Relaxed structures: SnSi3Ge4

One point defect at a time was put into SnSi3Ge4: Sn vacancy; Si interstitial; H interstitial. The perfect cell has 32 atoms. Its lattice was held, and the atoms relaxed.

SnSi3Ge4 (Amm2), relaxed in PBE (GPAW):
{"group": "Amm2", "cell": {"a": 4.068, "b": 8.152, "c": 11.526}, "sites": [["Ge", "2b", 0.5, 0, 0.1382], ["Ge", "2b", 0.5, 0, 0.6242], ["Ge", "4d", 0, 0.2381, 0.3693], ["Si", "2a", 0, 0, 0.4989], ["Si", "4e", 0.5, 0.2495, 0.2501], ["Sn", "2a", 0, 0, 0.9997]]}

A neutral Sn vacancy in SnSi3Ge4 (Amm2), 32-atom cell, relaxed in PBE (GPAW):
{"group": "Imm2", "cell": {"a": 8.152, "b": 16.272, "c": 11.526}, "sites": [["Ge", "4c", 0.239, 0.5, 0.6216], ["Ge", "4c", 0.2391, 0, 0.6295], ["Ge", "4d", 0, 0.0916, 0.8833], ["Ge", "4d", 0, 0.1251, 0.3739], ["Ge", "4d", 0, 0.371, 0.8592], ["Ge", "4d", 0, 0.3747, 0.372], ["Ge", "8e", 0.2363, 0.2473, 0.6321], ["Si", "2a", 0, 0, 0.4997], ["Si", "2b", 0, 0.5, 0.4932], ["Si", "4d", 0, 0.2502, 0.5002], ["Si", "8e", 0.2413, 0.1215, 0.7556], ["Si", "8e", 0.2492, 0.1249, 0.2452], ["Sn", "2b", 0, 0.5, 0.9976], ["Sn", "4d", 0, 0.2387, 0.999]]}

A neutral Si interstitial in SnSi3Ge4 (Amm2), 32-atom cell, relaxed in PBE (GPAW):
33
Lattice="0 -8.152 0 8.136 -4.076 5.7628 -8.136 4.076 5.7628" pbc="T T T"
Ge -1.979 -4.038 1.419
Ge 2.012 -8.229 1.532
Ge -2.034 -0.062 1.544
Si 1.997 -6.2 2.808
Si 2.011 -2.118 2.809
Si -2.059 -6.141 2.862
Si -2.018 -2.049 2.882
Ge 4.068 -10.179 4.137
Ge 4.068 -6.436 4.09
Ge 0.015 -6.277 4.217
Ge -4.068 -1.972 4.219
Ge 0.02 -1.961 4.225
Ge -4.068 1.864 4.328
Sn 4.068 -4.294 5.589
Si 4.068 -8.269 5.749
Sn -4.068 -4.093 5.736
Sn 0.006 -4.121 5.687
Si -0.014 -0.037 5.722
Si -4.068 -0.089 5.773
Ge 1.979 -8.114 7.182
Si 4.068 -2.091 7.192
Ge -6.115 -0.088 7.156
Ge -2.021 -0.088 7.156
Ge -2.012 -4.153 7.295
Ge 2.034 -4.138 7.307
Si -2.011 -6.194 8.572
Si 2.018 -6.125 8.645
Si -1.997 -2.124 8.571
Si 2.059 -2.065 8.625
Ge -0.02 -6.037 9.987
Ge -0.015 -2.201 9.98
Sn -0.006 -0.045 11.449
Si 0.014 -4.113 11.484

A neutral H interstitial in SnSi3Ge4 (Amm2), 32-atom cell, relaxed in PBE (GPAW):
33
Lattice="0 -8.152 0 8.136 -4.076 5.7628 -8.136 4.076 5.7628" pbc="T T T"
Sn 0.093 -0.061 0.068
Ge -2.01 -4.154 1.444
Ge -2.015 -0.066 1.618
Ge 2.034 -7.96 1.825
Si 2.034 -2.024 2.832
Si -2.044 -6.182 2.905
Si -2.027 -2.111 2.897
Si 2.034 -5.72 3.203
H 2.034 -4.429 4.116
Ge -0.07 -6.332 4.31
Ge 4.138 -6.332 4.31
Ge -4.062 -2.032 4.274
Ge 0.019 -2.037 4.256
Ge 4.05 -2.037 4.256
Ge -4.074 1.9 4.271
Si -4.069 -0.059 5.725
Si 4.093 -8.266 5.774
Sn -0.017 -4.168 5.768
Sn 4.085 -4.168 5.768
Sn -4.16 -4.137 5.831
Si -0.025 -0.114 5.774
Ge -6.102 0.015 7.127
Ge 2.034 -8.223 7.193
Ge -2.057 -0.078 7.206
Ge -2.053 -4.142 7.381
Ge 2.034 -4.147 7.377
Si -2.041 -6.187 8.66
Si 2.034 -6.185 8.662
Si -2.023 -2.106 8.667
Si 2.034 -2.098 8.658
Ge -0.005 -6.108 10.037
Ge 0.006 -2.176 10.034
Si 0.001 -4.135 11.488
